Relaxed structures: ZnSiN2

In ZnSiN2, one Zn atom in 8 was replaced by Mg or Pt. All runs used one cell of 32 atoms, in which the atoms and the lattice relaxed.

Mg substituting for Zn in ZnSiN2 (Pna21), 1 in 8, relaxed in HSE06:
32
Lattice="-5.2438 -0.0011 -5.0166 5.2414 -0.0007 -5.0142 -0.0014 -6.2861 -5.0166" pbc="T T T"
N 0.568 -5.326 -13.016
Si -0.376 -3.938 -12.534
N -2.893 -5.669 -10.804
N 2.338 -5.672 -10.796
N -0.282 -3.773 -10.797
Zn 0.444 -5.506 -10.024
Zn -2.177 -3.926 -10.038
Zn 3.05 -3.915 -10.037
Si 0.372 -2.363 -10.031
N 0.287 -2.525 -8.295
N 0.564 -5.327 -7.965
N -2.058 -4.102 -7.995
N 3.191 -4.104 -7.996
Si -3.005 -5.498 -7.52
Si 2.25 -5.5 -7.517
Si -0.386 -3.919 -7.516
Zn -3.064 -2.362 -7.53
Zn 2.18 -2.365 -7.53
Zn -0.437 -0.779 -7.527
N -0.304 -3.737 -5.789
N -3.191 -2.177 -5.488
N 2.047 -2.191 -5.487
N 4.661 -0.982 -5.489
N -0.56 -0.949 -5.481
Mg 0.43 -5.51 -5.063
Si 0.372 -2.352 -5.013
Si -2.236 -0.784 -5.015
Si 2.995 -0.8 -5.014
N 0.285 -2.526 -3.275
N -2.339 -0.617 -3.278
N 2.908 -0.62 -3.278
Zn -0.449 -0.792 -2.515

Mg substituting for Zn in ZnSiN2 (Pna21), 1 in 8, relaxed in PBEsol:
32
Lattice="-5.2432 -0.0013 -5.0237 5.2397 -0.001 -5.0201 -0.0019 -6.2632 -5.0233" pbc="T T T"
N 0.557 -5.318 -13.037
Si -0.382 -3.923 -12.548
N -2.895 -5.637 -10.815
N 2.329 -5.641 -10.803
N -0.293 -3.774 -10.802
Zn 0.444 -5.484 -10.028
Zn -2.178 -3.914 -10.046
Zn 3.046 -3.902 -10.043
Si 0.376 -2.357 -10.046
N 0.296 -2.504 -8.301
N -2.326 -0.631 -8.3
N 0.554 -5.318 -7.985
N -2.068 -4.075 -8.018
N 3.181 -4.076 -8.018
Si -3.011 -5.478 -7.529
Si 2.246 -5.481 -7.528
Si -0.393 -3.901 -7.528
Zn -3.064 -2.352 -7.534
Zn 2.179 -2.355 -7.534
Zn -0.436 -0.778 -7.53
N -0.321 -3.726 -5.794
N -3.181 -2.18 -5.507
N 2.053 -2.198 -5.506
N 4.664 -0.977 -5.511
N -0.548 -0.931 -5.499
Mg 0.425 -5.489 -5.067
Si 0.375 -2.343 -5.02
Si -2.228 -0.78 -5.023
Si 2.997 -0.801 -5.021
N 0.295 -2.506 -3.273
N -2.33 -0.626 -3.277
Zn -0.45 -0.791 -2.513

Mg substituting for Zn in ZnSiN2 (Pna21), 1 in 8, relaxed in r2SCAN:
32
Lattice="-5.2403 -0.001 -5.0198 5.2377 -0.0009 -5.0171 -0.0014 -6.2773 -5.0196" pbc="T T T"
N 0.564 -5.322 -13.027
Si -0.377 -3.932 -12.541
N -2.892 -5.658 -10.81
N 2.333 -5.662 -10.802
N -0.285 -3.771 -10.802
Zn 0.442 -5.497 -10.026
Zn -2.176 -3.921 -10.042
Zn 3.044 -3.91 -10.04
Si 0.374 -2.361 -10.037
N 0.29 -2.519 -8.3
N -2.331 -0.623 -8.299
N 0.56 -5.322 -7.973
N -2.06 -4.093 -8.004
N 3.186 -4.095 -8.004
Si -3.006 -5.491 -7.524
Si 2.248 -5.493 -7.521
Si -0.388 -3.912 -7.521
Zn -3.06 -2.357 -7.532
Zn 2.18 -2.36 -7.532
Zn -0.434 -0.779 -7.528
N -0.31 -3.732 -5.792
N -3.186 -2.177 -5.495
N 2.048 -2.192 -5.494
N 4.66 -0.98 -5.496
N -0.556 -0.944 -5.487
Mg 0.428 -5.501 -5.066
Si 0.373 -2.349 -5.016
Si -2.231 -0.781 -5.018
Si 2.994 -0.8 -5.017
N 0.288 -2.52 -3.276
N -2.334 -0.619 -3.28
Zn -0.447 -0.793 -2.515

Pt substituting for Zn in ZnSiN2 (Pna21), 1 in 8, spin-polarized, relaxed in HSE06:
32
Lattice="-5.2303 -0.0022 -5.0253 5.2349 0.0101 -5.0301 -0.005 -6.346 -5.0228" pbc="T T T"
N 0.568 -5.371 -12.982
Si -0.369 -3.957 -12.554
N -2.859 -5.722 -10.836
N 2.354 -5.726 -10.818
N -0.268 -3.824 -10.814
Zn 0.441 -5.554 -10.06
Zn -2.197 -3.959 -10.056
Zn 3.07 -3.957 -10.054
Si 0.4 -2.417 -10.052
N 0.301 -2.545 -8.32
N 0.567 -5.359 -7.988
N -2.051 -4.145 -8.012
N 3.184 -4.129 -8.006
Si -0.377 -3.937 -7.55
Si -2.98 -5.554 -7.529
Si 2.254 -5.541 -7.547
Zn -3.045 -2.384 -7.541
Zn 2.182 -2.369 -7.536
Zn -0.421 -0.787 -7.544
N -0.312 -3.649 -5.837
N -3.166 -2.21 -5.498
N 2.045 -2.193 -5.491
N 4.63 -1.11 -5.531
N -0.56 -0.928 -5.474
Pt 0.284 -5.569 -5.111
Si 0.378 -2.327 -5.006
Si -2.247 -0.794 -5.012
Si 2.992 -0.808 -5.022
N 0.285 -2.551 -3.274
N -2.33 -0.622 -3.276
N 2.906 -0.617 -3.286
Zn -0.436 -0.794 -2.523

Pt substituting for Zn in ZnSiN2 (Pna21), 1 in 8, spin-polarized, relaxed in PBEsol:
32
Lattice="-5.2236 -0.0037 -5.0286 5.2344 0.015 -5.0398 -0.0058 -6.3132 -5.0271" pbc="T T T"
N 0.561 -5.352 -13.006
Si -0.37 -3.929 -12.571
N -2.865 -5.68 -10.842
N 2.34 -5.683 -10.828
N -0.278 -3.814 -10.822
Zn 0.441 -5.522 -10.069
Zn 3.087 -3.95 -10.057
Zn -2.197 -3.94 -10.06
Si 0.416 -2.408 -10.062
N 0.315 -2.516 -8.323
N -2.308 -0.628 -8.313
N 0.561 -5.339 -8.02
N -2.057 -4.112 -8.032
N 3.172 -4.088 -8.025
Si 2.248 -5.509 -7.558
Si -0.379 -3.914 -7.56
Si -2.981 -5.526 -7.537
Zn -3.037 -2.37 -7.539
Zn 2.184 -2.349 -7.537
Zn -0.415 -0.781 -7.547
N -0.32 -3.629 -5.841
N 4.639 -1.1 -5.553
N -3.146 -2.221 -5.512
N 2.056 -2.19 -5.508
N -0.55 -0.907 -5.494
Pt 0.262 -5.54 -5.116
Si 0.387 -2.309 -5.01
Si -2.241 -0.792 -5.016
Si 3.001 -0.797 -5.028
N 0.295 -2.521 -3.27
N -2.314 -0.632 -3.271
Zn -0.429 -0.779 -2.512

Pt substituting for Zn in ZnSiN2 (Pna21), 1 in 8, spin-polarized, relaxed in r2SCAN:
32
Lattice="-5.2257 -0.0032 -5.0295 5.2326 0.013 -5.0367 -0.0063 -6.338 -5.027" pbc="T T T"
N 0.565 -5.367 -12.986
Si -0.369 -3.949 -12.565
N -2.852 -5.711 -10.849
N 2.35 -5.716 -10.827
N -0.271 -3.822 -10.823
Zn 0.439 -5.545 -10.068
Zn -2.2 -3.956 -10.062
Zn 3.073 -3.955 -10.061
Si 0.406 -2.417 -10.062
N 0.306 -2.536 -8.329
N -2.317 -0.622 -8.319
N 0.565 -5.352 -8.004
N -2.053 -4.137 -8.024
N 3.179 -4.117 -8.017
Si 2.252 -5.532 -7.556
Si -0.379 -3.927 -7.56
Si -2.979 -5.548 -7.534
Zn -3.039 -2.379 -7.544
Zn 2.185 -2.362 -7.541
Zn -0.415 -0.785 -7.549
N -0.319 -3.633 -5.848
N -3.158 -2.213 -5.505
N 2.046 -2.193 -5.5
N 4.625 -1.117 -5.544
N -0.554 -0.92 -5.482
Pt 0.261 -5.561 -5.121
Si 0.38 -2.321 -5.01
Si -2.242 -0.793 -5.016
Si 2.992 -0.807 -5.026
N 0.288 -2.545 -3.276
N -2.324 -0.624 -3.278
Zn -0.43 -0.79 -2.52
